Relaxed structures: CrVO3

In CrVO3, one Cr atom in 8 was replaced by Mg, Ni or Pt. All runs used one cell of 40 atoms, in which the atoms and the lattice relaxed.

Mg substituting for Cr in CrVO3 (R32), 1 in 8, spin-polarized, relaxed in PBE (Quantum ESPRESSO):
{"group": "R3", "cell": {"a": 9.877, "c": 14.012}, "sites": [["Cr", "3a", 0, 0, 0.0905], ["Cr", "9b", 0.0001, 0.5021, 0.9073], ["Cr", "9b", 0.0002, 0.5005, 0.0964], ["Mg", "3a", 0, 0, 0.8921], ["O", "9b", 0.0005, 0.8448, 0.502], ["O", "9b", 0.0079, 0.1631, 0.9982], ["O", "9b", 0.0093, 0.1742, 0.334], ["O", "9b", 0.0101, 0.3367, 0.8322], ["O", "9b", 0.0105, 0.6734, 0.3356], ["O", "9b", 0.016, 0.826, 0.8311], ["O", "9b", 0.1665, 0.4892, 0.3345], ["O", "9b", 0.1688, 0.1627, 0.1681], ["V", "3a", 0, 0, 0.4065], ["V", "3a", 0, 0, 0.5998], ["V", "9b", 0.1675, 0.8275, 0.927], ["V", "9b", 0.1679, 0.3445, 0.7372]]}

Ni substituting for Cr in CrVO3 (R32), 1 in 8, spin-polarized, relaxed in PBE (Quantum ESPRESSO):
{"group": "R3", "cell": {"a": 9.847, "c": 14.049}, "sites": [["Cr", "3a", 0, 0, 0.0929], ["Cr", "9b", 0.166, 0.8321, 0.24], ["Cr", "9b", 0.1668, 0.3337, 0.4288], ["Ni", "3a", 0, 0, 0.8965], ["O", "9b", 0.0004, 0.8445, 0.5006], ["O", "9b", 0.0054, 0.1625, 0.0018], ["O", "9b", 0.0081, 0.1741, 0.3325], ["O", "9b", 0.0085, 0.3342, 0.8327], ["O", "9b", 0.0105, 0.674, 0.3346], ["O", "9b", 0.0112, 0.8273, 0.8308], ["O", "9b", 0.1664, 0.4907, 0.3342], ["O", "9b", 0.1685, 0.6745, 0.8349], ["V", "3a", 0, 0, 0.4044], ["V", "3a", 0, 0, 0.5976], ["V", "9b", 0.0006, 0.5015, 0.5937], ["V", "9b", 0.168, 0.3395, 0.7381]]}

Pt substituting for Cr in CrVO3 (R32), 1 in 8, spin-polarized, relaxed in PBE (Quantum ESPRESSO):
{"group": "R3", "cell": {"a": 9.885, "c": 14.194}, "sites": [["Cr", "3a", 0, 0, 0.0988], ["Cr", "9b", 0.0041, 0.501, 0.0934], ["Cr", "9b", 0.1668, 0.3342, 0.239], ["O", "9b", 0.0015, 0.3422, 0.4998], ["O", "9b", 0.0063, 0.1659, 0.0082], ["O", "9b", 0.0077, 0.174, 0.3314], ["O", "9b", 0.0091, 0.8201, 0.8279], ["O", "9b", 0.0116, 0.6759, 0.3329], ["O", "9b", 0.1553, 0.1547, 0.4997], ["O", "9b", 0.1667, 0.4908, 0.3341], ["O", "9b", 0.1682, 0.6756, 0.8358], ["Pt", "3a", 0, 0, 0.9007], ["V", "3a", 0, 0, 0.4043], ["V", "3a", 0, 0, 0.5961], ["V", "9b", 0.1661, 0.8311, 0.9271], ["V", "9b", 0.1663, 0.3357, 0.7374]]}
